Relaxed structures: NbB2

In NbB2, a fraction x of the Nb atoms was replaced by W. Every composition used one cell of 9 atoms with 3 of these sites, and the atoms and the lattice relaxed.

NbB2 (P6/mmm), relaxed in OFR2 (VASP):
{"group": "P6/mmm", "cell": {"a": 3.103, "c": 3.306}, "sites": [["B", "2d", "1/3", "2/3", 0.5], ["Nb", "1a", 0, 0, 0]]}

NbB2 (P6/mmm), relaxed in HISS (our DFT code):
{"group": "P6/mmm", "cell": {"a": 3.083, "c": 3.287}, "sites": [["B", "2d", "1/3", "2/3", 0.5], ["Nb", "1a", 0, 0, 0]]}

Nb2WB6 (R-3m), relaxed in PBEsol (our DFT code):
{"group": "R-3m", "cell": {"a": 5.323, "c": 9.835}, "sites": [["B", "18g", 0, 0.3352, 0.5], ["Nb", "6c", 0, 0, 0.337], ["W", "3a", 0, 0, 0]]}

Nb2WB6 (R-3m), relaxed in optB88-vdW (VASP):
{"group": "R-3m", "cell": {"a": 5.315, "c": 10.151}, "sites": [["B", "18g", 0, 0.3361, 0.5], ["Nb", "6c", 0, 0, 0.3401], ["W", "3a", 0, 0, 0]]}

Nb2WB6 (R-3m), relaxed in OFR2 (VASP):
{"group": "R-3m", "cell": {"a": 5.329, "c": 9.92}, "sites": [["B", "18g", 0, 0.3356, 0.5], ["Nb", "6c", 0, 0, 0.3387], ["W", "3a", 0, 0, 0]]}

Nb2WB6 (R-3m), relaxed in HSE06 (our DFT code):
{"group": "R-3m", "cell": {"a": 5.302, "c": 9.942}, "sites": [["B", "18g", 0, 0.3359, 0.5], ["Nb", "6c", 0, 0, 0.3404], ["W", "3a", 0, 0, 0]]}

Nb2WB6 (R-3m), relaxed in HISS (our DFT code):
{"group": "R-3m", "cell": {"a": 5.271, "c": 9.968}, "sites": [["B", "18g", 0, 0.3364, 0.5], ["Nb", "6c", 0, 0, 0.3424], ["W", "3a", 0, 0, 0]]}

NbW2B6 (R-3m), relaxed in optB88-vdW (VASP):
{"group": "R-3m", "cell": {"a": 5.307, "c": 10.048}, "sites": [["B", "18g", 0, 0.3282, 0.5], ["Nb", "3a", 0, 0, 0], ["W", "6c", 0, 0, 0.3192]]}

NbW2B6 (R-3m), relaxed in HSE06 (our DFT code):
{"group": "R-3m", "cell": {"a": 5.288, "c": 9.857}, "sites": [["B", "18g", 0, 0.3282, 0.5], ["Nb", "3a", 0, 0, 0], ["W", "6c", 0, 0, 0.3188]]}

NbW2B6 (R-3m), relaxed in HISS (our DFT code):
{"group": "R-3m", "cell": {"a": 5.265, "c": 9.826}, "sites": [["B", "18g", 0, 0.3282, 0.5], ["Nb", "3a", 0, 0, 0], ["W", "6c", 0, 0, 0.3187]]}

WB2 (P6/mmm), relaxed in OFR2 (VASP):
{"group": "P6/mmm", "cell": {"a": 3.007, "c": 3.357}, "sites": [["B", "2d", "1/3", "2/3", 0.5], ["W", "1a", 0, 0, 0]]}

WB2 (P6/mmm), relaxed in HISS (our DFT code):
{"group": "P6/mmm", "cell": {"a": 2.977, "c": 3.351}, "sites": [["B", "2d", "1/3", "2/3", 0.5], ["W", "1a", 0, 0, 0]]}
